Relaxed structures: Sc2Si2O7

In Sc2Si2O7, every O atom was replaced by S or Se. Each began in the structure of Sc2Si2O7, and the atoms and the lattice relaxed within its symmetry.

Sc2Si2O7 (C2/m), relaxed in AM05 (Quantum ESPRESSO):
{"group": "C2/m", "cell": {"a": 6.495, "b": 8.523, "c": 4.711, "beta": 102.73}, "sites": [["O", "2c", 0, 0, 0.5], ["O", "4i", 0.1032, 0.5, 0.2791], ["O", "8j", 0.2359, 0.1585, 0.2112], ["Sc", "4g", 0, 0.31, 0], ["Si", "4i", 0.2258, 0, 0.4066]]}

Sc2Si2O7 (C2/m), relaxed in SCAN+rVV10 (VASP):
{"group": "C2/m", "cell": {"a": 6.507, "b": 8.477, "c": 4.681, "beta": 102.62}, "sites": [["O", "2c", 0, 0, 0.5], ["O", "4i", 0.1062, 0.5, 0.279], ["O", "8j", 0.2368, 0.1578, 0.2143], ["Sc", "4g", 0, 0.3091, 0], ["Si", "4i", 0.2245, 0, 0.4091]]}

Sc2Si2S7 (C2/m), unstable to distortion according to a learned potential, relaxed in r2SCAN (our DFT code):
{"group": "C2/m", "cell": {"a": 8.342, "b": 10.42, "c": 5.786, "beta": 102.75}, "sites": [["S", "2c", 0, 0, 0.5], ["S", "4i", 0.0977, 0.5, 0.2652], ["S", "8j", 0.2483, 0.1714, 0.2164], ["Sc", "4g", 0, 0.3074, 0], ["Si", "4i", 0.2288, 0, 0.4059]]}

Sc2Si2S7 (C2/m), unstable to distortion according to a learned potential, relaxed in PBEsol (our DFT code):
{"group": "C2/m", "cell": {"a": 8.289, "b": 10.262, "c": 5.736, "beta": 102.14}, "sites": [["S", "2c", 0, 0, 0.5], ["S", "4i", 0.0932, 0.5, 0.2606], ["S", "8j", 0.2479, 0.3245, 0.7812], ["Sc", "4g", 0, 0.3038, 0], ["Si", "4i", 0.2335, 0, 0.4085]]}

Sc2Si2S7 (C2/m), unstable to distortion according to a learned potential, relaxed in AM05 (Quantum ESPRESSO):
{"group": "C2/m", "cell": {"a": 8.295, "b": 10.352, "c": 5.752, "beta": 102.41}, "sites": [["S", "2c", 0, 0, 0.5], ["S", "4i", 0.0933, 0.5, 0.2632], ["S", "8j", 0.2498, 0.3262, 0.7849], ["Sc", "4g", 0, 0.3061, 0], ["Si", "4i", 0.2319, 0, 0.4057]]}

Sc2Si2Se7 (C2/m), unstable to distortion according to a learned potential, relaxed in PBEsol (our DFT code):
{"group": "C2/m", "cell": {"a": 8.78, "b": 10.738, "c": 6.044, "beta": 101.97}, "sites": [["Sc", "4g", 0, 0.3015, 0], ["Se", "2c", 0, 0, 0.5], ["Se", "4i", 0.088, 0.5, 0.2555], ["Se", "8j", 0.2441, 0.3179, 0.778], ["Si", "4i", 0.2367, 0, 0.4087]]}

Sc2Si2Se7 (C2/m), unstable to distortion according to a learned potential, relaxed in AM05 (Quantum ESPRESSO):
{"group": "C2/m", "cell": {"a": 8.79, "b": 10.849, "c": 6.062, "beta": 102.27}, "sites": [["Sc", "4g", 0, 0.3041, 0], ["Se", "2c", 0, 0, 0.5], ["Se", "4i", 0.0879, 0.5, 0.2581], ["Se", "8j", 0.2459, 0.3197, 0.782], ["Si", "4i", 0.235, 0, 0.4057]]}

Sc2Si2Se7 (C2/m), unstable to distortion according to a learned potential, relaxed in SCAN+rVV10 (VASP):
{"group": "C2/m", "cell": {"a": 8.816, "b": 10.875, "c": 6.067, "beta": 102.57}, "sites": [["Sc", "4g", 0, 0.3043, 0], ["Se", "2c", 0, 0, 0.5], ["Se", "4i", 0.0927, 0.5, 0.2588], ["Se", "8j", 0.2472, 0.3219, 0.7801], ["Si", "4i", 0.2325, 0, 0.4068]]}

Sc2Si2Se7 (C2/m), unstable to distortion according to a learned potential, relaxed in r2SCAN+rVV10 (our DFT code):
{"group": "C2/m", "cell": {"a": 8.801, "b": 10.849, "c": 6.079, "beta": 102.51}, "sites": [["Sc", "4g", 0, 0.3043, 0], ["Se", "2c", 0, 0, 0.5], ["Se", "4i", 0.0934, 0.5, 0.2583], ["Se", "8j", 0.2466, 0.3215, 0.7787], ["Si", "4i", 0.2329, 0, 0.4071]]}
